Relaxed structures: HfZrC2

In HfZrC2, every C atom was replaced by B or Si. Each began in the structure of HfZrC2, and the atoms and the lattice relaxed within its symmetry.

HfZrSi2 (P4/mmm), relaxed in PBE (GPAW):
{"group": "P4/mmm", "cell": {"a": 3.803, "c": 5.378}, "sites": [["Hf", "1a", 0, 0, 0], ["Si", "1b", 0, 0, 0.5], ["Si", "1c", 0.5, 0.5, 0], ["Zr", "1d", 0.5, 0.5, 0.5]]}

HfZrB2 (P4/mmm), held on the lattice of HfZrC2, relaxed in PBE (GPAW):
{"group": "P4/mmm", "cell": {"a": 3.309, "c": 4.679}, "sites": [["B", "1b", 0, 0, 0.5], ["B", "1c", 0.5, 0.5, 0], ["Hf", "1a", 0, 0, 0], ["Zr", "1d", 0.5, 0.5, 0.5]]}
